Y2Ga3Al2N7 (R3m)

Y2Ga3Al2N7 was derived from Y2Sc3Al2N7 (R3m; itself made from ScN by substitution) by replacing Sc by Ga.

The geometry is from PBEsol (VASP, 520 eV cutoff) under symmetry constraints. Values from the machine-learned potential PET-OMAD-S+D3(BJ) follow a separate relaxation.

Computing times, on virtual CPUs of a shared server
Method | k-points | One run
PBEsol (VASP) | 9×9×9 | 2.9 min on 4 CPUs
PET-OMAD-S+D3(BJ) | n/a | under 1 s on 1 CPU
One run is the wall time to compute the 14-atom cell from scratch, at fixed geometry with those k-points, plus any analysis of its bands, orbitals and charges, which differs between methods.

A machine-learned potential finds that this structure, once disturbed, distorts and gains at least 73 meV per atom. In PBEsol, the valence edge lies off the points of symmetry and was only roughly located, which at times puts the hole mass 10% or more off.

Trigonal, R3m (No. 160, hexagonal axes), with a = 3.114 Å, c = 52.443 Å
N 3a (0, 0, 0.3627), 3a (0, 0, 0.0746), 3a (0, 0, 0.7877), 3a (0, 0, 0.4977), 3a (0, 0, 0.2075), 3a (0, 0, 0.9297), 3a (0, 0, 0.6410)
Al 3a (0, 0, 0.1422), 3a (0, 0, 0.8528)
Ga 3a (0, 0, 0.7180), 3a (0, 0, 0.4307), 3a (0, 0, 0.2851)
Y 3a (0, 0, 0.0016), 3a (0, 0, 0.5687)

Y has 6 N at 2.30 to 2.32 Å; Al has 6 N at 2.11 to 2.14 Å; Ga has 6 N at 2.14 to 2.18 Å.

Property | PBEsol | PET-OMAD-S+D3(BJ)
Band gap (eV) | 0.80 | n/a
Formation energy (eV/atom) | −0.848 | −0.971
Volume per atom (Å³) | 10.48 | 10.23
Bulk modulus (GPa) | n/a | 210
Harmonic-mean electron mass (m_e) | 0.395 | n/a
Harmonic-mean hole mass (m_e) | 0.68 | n/a

In PBEsol the gap is indirect; the valence edge is mainly N p; the conduction edge is mainly Y d.

At 0 K, PET-OMAD-S+D3(BJ) finds no imaginary vibration in a supercell of 56 atoms.